Magnetic moments of Pr2CrNiO6 (P21/c)

The starting structure is that of La2CoMnO6 (P21/c), with La replaced by Pr, Co replaced by Cr, and Mn replaced by Ni.

VASP relaxed the atoms and the lattice in PBE+U, with PBE PAW potentials (O, Cr_pv, Ni_pv, Pr_3), a 520 eV cutoff, Gaussian smearing of 0.05 eV, U = 3.7 eV on Cr d, U = 6.2 eV on Ni d and 5×4×5 k-points along the computed cell's own vectors. r2SCAN was run once at that geometry, with no U, from the same starting spins. Its potential for Cr has the 3p shell in the core. The spins are collinear and spin–orbit coupling is left out, so no moment has an orbital part. An atom's moment is the part within a sphere round it, so the atoms' moments needn't add up to the cell's. In a test, such moments on V to Ni lay typically 0.2 to 0.4 μB from measured ordered moments. In a test, a search of spin orders like the one below ended with antiparallel spins for three in four known antiferromagnets, and with parallel ones for seven in eight ferromagnets.

Computing times, on virtual CPUs of a shared server
Method | k-points | Work | Runs | Total CPU time
PBE+U (VASP) | 5×4×5 | 1 cell of 20 atoms, relaxed | 16 | 46 h
r2SCAN (VASP) | 5×4×5 | 1 cell of 20 atoms, fixed geometry | 1 | 2.5 h
A total includes any relaxation, mostly from another method's geometry, and further runs for band edges, spin states, other properties or references, whose cells and meshes can differ.

The 4f electrons of Pr are frozen in the core, as in Pr³⁺, so no computed moment includes theirs. By Hund's rules the free ion has 3.2 μB, from spin and orbit together, and a crystal's field can lower that. The PBE+U formation energy is against the pure elements, each relaxed by the same method but with no U on Cr or Ni. It includes the fitted corrections of Wang et al. (2021) that the Materials Project uses: −0.687 eV for each O, −1.999 eV for each Cr and −2.541 eV for each Ni. In a test on known compounds, such values lay typically 0.05 eV per atom from measured enthalpies, and over 0.18 in one case of ten. It doesn't show whether the crystal is stable against other compounds.

Property | Method and value
Net spin moment of the 20-atom cell, without the 4f electrons of Pr | PBE+U gives 8.00 μB, r2SCAN gives 8.00 μB
Formation energy | PBE+U gives −2.805 eV/atom
Volume | PBE+U gives 12.01 Å³ per atom

In PBE+U the state given has parallel spins, and a gap at the computed k-points. Its spins started with sizes of 4 μB on Cr and 3 μB on Ni. The crystal was first relaxed from a start with parallel spins, and two other patterns of signs were then tried at that geometry. The first state is the one given. The nearest other had antiparallel spins that cancel, and lay 14 meV per atom of Cr or Ni above it. An order that wasn't tried may lie lower. The relaxation kept the symmetry of the atoms and their starting spins. Any distortions of under 0.02 Å were then averaged out.

The crystal is monoclinic (P21/c). Its 20-atom cell in extended XYZ format, in Å:
20
Lattice="5.5055 0 -0.025 0 5.6287 0 -5.5338 0 7.7768" pbc="T T T"
O 3.205 5.516 1.85
O 0.438 2.927 5.739
O -3.233 0.113 5.901
O -0.467 2.702 2.013
O 1.074 4.386 3.528
O -1.693 4.057 7.416
O -1.102 1.243 4.224
O 1.665 1.572 0.336
O 1.177 4.476 0.352
O -1.59 3.967 4.24
O -1.205 1.152 7.4
O 1.562 1.662 3.512
Cr -0.014 2.814 3.876
Cr 2.753 0 -0.013
Ni -2.767 0 3.888
Ni 0 2.814 0
Pr 2.671 3.099 1.939
Pr -0.096 5.344 5.828
Pr -2.7 2.53 5.813
Pr 0.067 0.285 1.924

Spin moments in μB, without the 4f electrons of Pr, in the same order of atoms:
PBE+U: −0.01 −0.01 −0.01 −0.01 0.00 0.00 0.00 0.00 0.02 0.02 0.02 0.02 2.18 2.18 1.76 1.76 0.01 0.01 0.01 0.01
r2SCAN: 0.01 0.01 0.01 0.01 0.02 0.02 0.02 0.02 0.05 0.05 0.05 0.05 2.16 2.16 1.60 1.60 0.01 0.01 0.01 0.01